Relaxed structures: Nb3Rh

Biaxial strain was applied to Nb3Rh in the (001) plane. Positive strain is tensile. The atoms and the rest of the lattice relaxed, so that the only stress is the imposed one.

Nb3Rh (Pm-3n), relaxed in r2SCAN-L (VASP):
{"group": "Pm-3n", "cell": {"a": 5.161}, "sites": [["Nb", "6c", 0, 0.5, 0.25], ["Rh", "2a", 0, 0, 0]]}

Nb3Rh (Pm-3n), relaxed in HSE12+SOC (our DFT code):
{"group": "Pm-3n", "cell": {"a": 5.12}, "sites": [["Nb", "6c", 0, 0.5, 0.25], ["Rh", "2a", 0, 0, 0]]}

Nb3Rh (Pm-3n), -0.75% biaxial strain in the (001) plane, relaxed in r2SCAN (our DFT code):
{"group": "P4_2/mmc", "cell": {"a": 5.109, "c": 5.172}, "sites": [["Nb", "2e", 0, 0, 0.25], ["Nb", "4k", 0.2499, 0.5, 0.5], ["Rh", "2c", 0, 0.5, 0]]}

Nb3Rh (Pm-3n), -0.75% biaxial strain in the (001) plane, relaxed in PBEsol (our DFT code):
{"group": "P4_2/mmc", "cell": {"a": 5.07, "c": 5.133}, "sites": [["Nb", "2e", 0, 0, 0.25], ["Nb", "4k", 0.2498, 0.5, 0.5], ["Rh", "2c", 0, 0.5, 0]]}

Nb3Rh (Pm-3n), -0.75% biaxial strain in the (001) plane, relaxed in AM05 (VASP):
{"group": "P4_2/mmc", "cell": {"a": 5.081, "c": 5.143}, "sites": [["Nb", "2e", 0, 0, 0.25], ["Nb", "4k", 0.2499, 0.5, 0.5], ["Rh", "2c", 0, 0.5, 0]]}

Nb3Rh (Pm-3n), -0.75% biaxial strain in the (001) plane, relaxed in r2SCAN+SOC (our DFT code):
{"group": "P4_2/mmc", "cell": {"a": 5.109, "c": 5.171}, "sites": [["Nb", "2e", 0, 0, 0.25], ["Nb", "4k", 0.2499, 0.5, 0.5], ["Rh", "2c", 0, 0.5, 0]]}

Nb3Rh (Pm-3n), -0.75% biaxial strain in the (001) plane, relaxed in r2SCAN-L (VASP):
{"group": "P4_2/mmc", "cell": {"a": 5.122, "c": 5.185}, "sites": [["Nb", "2e", 0, 0, 0.25], ["Nb", "4k", 0.2499, 0.5, 0.5], ["Rh", "2c", 0, 0.5, 0]]}

Nb3Rh (Pm-3n), -0.75% biaxial strain in the (001) plane, relaxed in HSE06 (our DFT code):
{"group": "P4_2/mmc", "cell": {"a": 5.086, "c": 5.146}, "sites": [["Nb", "2e", 0, 0, 0.25], ["Nb", "4k", 0.2499, 0.5, 0.5], ["Rh", "2c", 0, 0.5, 0]]}

Nb3Rh (Pm-3n), +0.75% biaxial strain in the (001) plane, relaxed in r2SCAN (our DFT code):
{"group": "P4_2/mmc", "cell": {"a": 5.186, "c": 5.125}, "sites": [["Nb", "2e", 0, 0, 0.25], ["Nb", "4k", 0.2501, 0.5, 0.5], ["Rh", "2c", 0, 0.5, 0]]}

Nb3Rh (Pm-3n), +0.75% biaxial strain in the (001) plane, relaxed in PBEsol (our DFT code):
{"group": "P4_2/mmc", "cell": {"a": 5.146, "c": 5.084}, "sites": [["Nb", "2e", 0, 0, 0.25], ["Nb", "4k", 0.2501, 0.5, 0.5], ["Rh", "2c", 0, 0.5, 0]]}

Nb3Rh (Pm-3n), +0.75% biaxial strain in the (001) plane, relaxed in AM05 (VASP):
{"group": "P4_2/mmc", "cell": {"a": 5.158, "c": 5.097}, "sites": [["Nb", "2e", 0, 0, 0.25], ["Nb", "4k", 0.2501, 0.5, 0.5], ["Rh", "2c", 0, 0.5, 0]]}

Nb3Rh (Pm-3n), +0.75% biaxial strain in the (001) plane, relaxed in r2SCAN+SOC (our DFT code):
{"group": "P4_2/mmc", "cell": {"a": 5.186, "c": 5.125}, "sites": [["Nb", "2e", 0, 0, 0.25], ["Nb", "4k", 0.2501, 0.5, 0.5], ["Rh", "2c", 0, 0.5, 0]]}

Nb3Rh (Pm-3n), +0.75% biaxial strain in the (001) plane, relaxed in r2SCAN-L (VASP):
{"group": "P4_2/mmc", "cell": {"a": 5.2, "c": 5.138}, "sites": [["Nb", "2e", 0, 0, 0.25], ["Nb", "4k", 0.2501, 0.5, 0.5], ["Rh", "2c", 0, 0.5, 0]]}

Nb3Rh (Pm-3n), +0.75% biaxial strain in the (001) plane, relaxed in HSE06 (our DFT code):
{"group": "P4_2/mmc", "cell": {"a": 5.162, "c": 5.103}, "sites": [["Nb", "2e", 0, 0, 0.25], ["Nb", "4k", 0.2501, 0.5, 0.5], ["Rh", "2c", 0, 0.5, 0]]}

Nb3Rh (Pm-3n), +1.5% biaxial strain in the (001) plane, relaxed in r2SCAN (our DFT code):
{"group": "P4_2/mmc", "cell": {"a": 5.225, "c": 5.103}, "sites": [["Nb", "2e", 0, 0, 0.25], ["Nb", "4k", 0.2502, 0.5, 0.5], ["Rh", "2c", 0, 0.5, 0]]}

Nb3Rh (Pm-3n), +1.5% biaxial strain in the (001) plane, relaxed in PBEsol (our DFT code):
{"group": "P4_2/mmc", "cell": {"a": 5.185, "c": 5.061}, "sites": [["Nb", "2e", 0, 0, 0.25], ["Nb", "4k", 0.2502, 0.5, 0.5], ["Rh", "2c", 0, 0.5, 0]]}

Nb3Rh (Pm-3n), +1.5% biaxial strain in the (001) plane, relaxed in AM05 (VASP):
{"group": "P4_2/mmc", "cell": {"a": 5.196, "c": 5.075}, "sites": [["Nb", "2e", 0, 0, 0.25], ["Nb", "4k", 0.2502, 0.5, 0.5], ["Rh", "2c", 0, 0.5, 0]]}

Nb3Rh (Pm-3n), +1.5% biaxial strain in the (001) plane, relaxed in r2SCAN+SOC (our DFT code):
{"group": "P4_2/mmc", "cell": {"a": 5.225, "c": 5.103}, "sites": [["Nb", "2e", 0, 0, 0.25], ["Nb", "4k", 0.2502, 0.5, 0.5], ["Rh", "2c", 0, 0.5, 0]]}

Nb3Rh (Pm-3n), +1.5% biaxial strain in the (001) plane, relaxed in r2SCAN-L (VASP):
{"group": "P4_2/mmc", "cell": {"a": 5.238, "c": 5.116}, "sites": [["Nb", "2e", 0, 0, 0.25], ["Nb", "4k", 0.2502, 0.5, 0.5], ["Rh", "2c", 0, 0.5, 0]]}

Nb3Rh (Pm-3n), +1.5% biaxial strain in the (001) plane, relaxed in HSE06 (our DFT code):
{"group": "P4_2/mmc", "cell": {"a": 5.201, "c": 5.082}, "sites": [["Nb", "2e", 0, 0, 0.25], ["Nb", "4k", 0.2502, 0.5, 0.5], ["Rh", "2c", 0, 0.5, 0]]}

Nb3Rh (Pm-3n), +1.5% biaxial strain in the (001) plane, relaxed in HSE12+SOC (our DFT code):
{"group": "P4_2/mmc", "cell": {"a": 5.197, "c": 5.078}, "sites": [["Nb", "2e", 0, 0, 0.25], ["Nb", "4k", 0.2502, 0.5, 0.5], ["Rh", "2c", 0, 0.5, 0]]}

Nb3Rh (Pm-3n), +1.5% biaxial strain in the (001) plane, relaxed in LDA (SIESTA):
{"group": "P4_2/mmc", "cell": {"a": 5.159, "c": 5.034}, "sites": [["Nb", "2e", 0, 0, 0.25], ["Nb", "4k", 0.2502, 0.5, 0.5], ["Rh", "2c", 0, 0.5, 0]]}

Nb3Rh (Pm-3n), +1.5% biaxial strain in the (001) plane, other dimensions held, relaxed in r2SCAN (our DFT code):
{"group": "P4_2/mmc", "cell": {"a": 5.225, "c": 5.148}, "sites": [["Nb", "2e", 0, 0, 0.25], ["Nb", "4k", 0.2501, 0.5, 0.5], ["Rh", "2c", 0, 0.5, 0]]}

Nb3Rh (Pm-3n), +1.5% biaxial strain in the (001) plane, other dimensions held, relaxed in PBEsol (our DFT code):
{"group": "P4_2/mmc", "cell": {"a": 5.185, "c": 5.108}, "sites": [["Nb", "2e", 0, 0, 0.25], ["Nb", "4k", 0.2501, 0.5, 0.5], ["Rh", "2c", 0, 0.5, 0]]}

Nb3Rh (Pm-3n), +1.5% biaxial strain in the (001) plane, other dimensions held, relaxed in AM05 (VASP):
{"group": "P4_2/mmc", "cell": {"a": 5.196, "c": 5.12}, "sites": [["Nb", "2e", 0, 0, 0.25], ["Nb", "4k", 0.2501, 0.5, 0.5], ["Rh", "2c", 0, 0.5, 0]]}

Nb3Rh (Pm-3n), +1.5% biaxial strain in the (001) plane, other dimensions held, relaxed in r2SCAN+SOC (our DFT code):
{"group": "P4_2/mmc", "cell": {"a": 5.225, "c": 5.148}, "sites": [["Nb", "2e", 0, 0, 0.25], ["Nb", "4k", 0.2501, 0.5, 0.5], ["Rh", "2c", 0, 0.5, 0]]}

Nb3Rh (Pm-3n), +1.5% biaxial strain in the (001) plane, other dimensions held, relaxed in r2SCAN-L (VASP):
{"group": "P4_2/mmc", "cell": {"a": 5.238, "c": 5.161}, "sites": [["Nb", "2e", 0, 0, 0.25], ["Nb", "4k", 0.2501, 0.5, 0.5], ["Rh", "2c", 0, 0.5, 0]]}

Nb3Rh (Pm-3n), +1.5% biaxial strain in the (001) plane, other dimensions held, relaxed in HSE06 (our DFT code):
{"group": "P4_2/mmc", "cell": {"a": 5.201, "c": 5.124}, "sites": [["Nb", "2e", 0, 0, 0.25], ["Nb", "4k", 0.2501, 0.5, 0.5], ["Rh", "2c", 0, 0.5, 0]]}
